Relaxed structures: AgCl

A uniaxial stress strained AgCl along [001]. Positive strain is tensile. The atoms and the rest of the lattice relaxed, so that the only stress is the imposed one.

AgCl (Fm-3m), -1.5% uniaxial strain along [001], relaxed in r2SCAN:
{"group": "I4/mmm", "cell": {"a": 3.944, "c": 5.462}, "sites": [["Ag", "2a", 0, 0, 0], ["Cl", "2b", 0, 0, 0.5]]}

AgCl (Fm-3m), +1.5% uniaxial strain along [001], relaxed in r2SCAN:
{"group": "I4/mmm", "cell": {"a": 3.901, "c": 5.628}, "sites": [["Ag", "2a", 0, 0, 0], ["Cl", "2b", 0, 0, 0.5]]}

AgCl (Fm-3m), +3% uniaxial strain along [001], relaxed in r2SCAN:
{"group": "I4/mmm", "cell": {"a": 3.883, "c": 5.711}, "sites": [["Ag", "2a", 0, 0, 0], ["Cl", "2b", 0, 0, 0.5]]}

AgCl (Fm-3m), +3% uniaxial strain along [001], other dimensions held, relaxed in r2SCAN:
{"group": "I4/mmm", "cell": {"a": 3.921, "c": 5.711}, "sites": [["Ag", "2a", 0, 0, 0], ["Cl", "2b", 0, 0, 0.5]]}
